Computed properties of InGa6P4As3 (R3m)

The starting structure is that of GaP (F-43m), with 1/7 of the Ga replaced by In and 3/7 of the P replaced by As in one ordered arrangement.

We optimised the atoms and lattice with plane-wave r2SCAN in our DFT code, keeping the symmetry. We then ran the hybrid HSE06 (our DFT code) on the result. For comparison we relaxed it with PBEsol (our DFT code).

Computing times, on virtual CPUs of a shared AMD EPYC server
Method | k-points | One run
r2SCAN (our DFT code) | 7×7×7 | 2.9 min on 1 CPU
r2SCAN (VASP) | 7×7×7 | not given
PBEsol (our DFT code) | 7×7×7 | 2.4 min on 1 CPU
r2SCAN+rVV10 (VASP) | 7×7×7 | not given
HLE17 (VASP) | 7×7×7 | not given
r2SCAN50 (our DFT code) | 4×4×4 | 1.8 min on 6 CPUs
HSE06 (our DFT code) | 7×7×7 | 73 s on 16 CPUs
One run is the wall time to compute the 14-atom cell from scratch, at fixed geometry with those k-points, plus any analysis of its bands, orbitals and charges, which differs between methods.

The formation energy's elemental references include orthorhombic P.

The crystal is trigonal (R3m). Its primitive cell in extended XYZ format, in Å:
14
Lattice="1.9822 3.4333 0 -1.9822 3.4333 0 0 -2.2889 22.6997" pbc="T T T"
P 0 4.578 20.232
P 0 0 17.119
P 0 4.578 10.739
P 0 2.289 3.927
Ga 0 4.578 22.593
Ga 0 0 19.485
Ga 0 2.289 16.374
Ga 0 4.578 13.087
Ga 0 2.289 6.289
Ga 0 4.578 3.182
As 0 2.289 13.923
As 0 0 7.131
As 0 4.578 0.731
In 0 0 9.761

In has 1 As at 2.63 and 3 P at 2.49 Å.

Property | r2SCAN | HSE06 | PBEsol
Band gap (eV) | 1.26 | 1.65 | 0.75
Formation energy (eV/atom) | −0.459 | n/a | −0.325
Volume per atom (Å³) | 22.07 | n/a | 21.91
Harmonic-mean electron mass (m_e) | 0.124 | 0.099 | 0.061
Harmonic-mean hole mass (m_e) | 0.22 | 0.23 | 0.16

In r2SCAN the gap is direct; the valence edge is mainly P p and As p; the conduction edge is mainly Ga s and P s. r2SCAN50 typically makes a semiconductor's gap 2.2 eV too wide. The hybrid r2SCAN50 in our DFT code disagrees on the band gap, giving 3.97 eV.

At 0 K, the machine-learned potential PET-OMat-S finds no imaginary vibration in a supercell of 56 atoms.